Relaxed structures: La2I3Br3

One point defect at a time was put into La2I3Br3: Br-on-I antisite; O interstitial. The perfect cell has 24 atoms. Its lattice was held, and the atoms relaxed.

La2I3Br3 (P3), relaxed in PBEsol (VASP):
{"group": "P3", "cell": {"a": 8.283, "c": 4.538}, "sites": [["Br", "3d", 0.4116, 0.0877, 0.9999], ["I", "3d", 0.0843, 0.7262, 0.5001], ["La", "1b", "1/3", "2/3", 0.0003], ["La", "1c", "2/3", "1/3", 0.4997]]}

A neutral Br-on-I antisite in La2I3Br3 (P3), 24-atom cell, relaxed in PBEsol (VASP):
24
Lattice="8.2828 0 4.5382 -4.1414 7.1731 4.5382 -4.1414 -7.1731 4.5382" pbc="T T T"
I 2.636 -0.6 2.243
I -1.821 -1.955 2.258
I -0.801 2.554 2.252
Br -2.07 -4.847 4.529
La 4.141 -2.37 4.54
Br 5.229 0.645 4.518
Br 2.063 2.322 4.54
Br -3.141 4.21 4.534
Br 0.948 -2.92 4.562
La -4.101 -2.383 4.565
Br -3.005 0.606 4.579
La -0.025 -4.748 6.803
I 3.348 -4.575 6.812
Br -2.019 -2.13 6.807
I -5.662 -0.607 6.808
I 2.644 -0.593 6.831
La -4.124 2.393 6.809
La 4.152 2.39 6.814
I -0.777 2.601 6.818
I 2.321 5.208 6.815
La -4.095 -2.39 9.044
Br 0.948 -2.934 9.058
Br -3.016 0.626 9.059
Br 2.084 2.324 9.086

A neutral O interstitial in La2I3Br3 (P3), 24-atom cell, relaxed in PBEsol (VASP):
25
Lattice="8.2828 0 4.5382 -4.1414 7.1731 4.5382 -4.1414 -7.1731 4.5382" pbc="T T T"
I -0.822 2.559 2.212
I -1.121 -1.644 2.321
I 2.349 -0.674 2.333
Br -2.044 -4.706 4.431
Br -3.059 0.581 4.495
Br -3.09 4.104 4.531
Br 1.943 2.306 4.593
La -0.069 4.713 4.586
Br 1.024 -3.051 4.73
Br 5.053 0.551 4.681
La 4.063 -2.385 4.871
I -1.918 -1.978 6.847
I -5.673 -0.612 6.848
La -0.135 -4.806 6.905
O 5.197 -2.106 6.903
La -4.005 2.29 6.902
La 4.012 2.369 6.883
I 3.187 -4.764 6.983
I 2.28 -0.484 6.974
I -0.757 2.522 6.979
I 2.163 5.162 6.958
La 4.08 -2.351 8.985
Br 0.834 -2.991 9.165
Br -3.154 0.533 9.247
Br 2.086 2.472 9.396
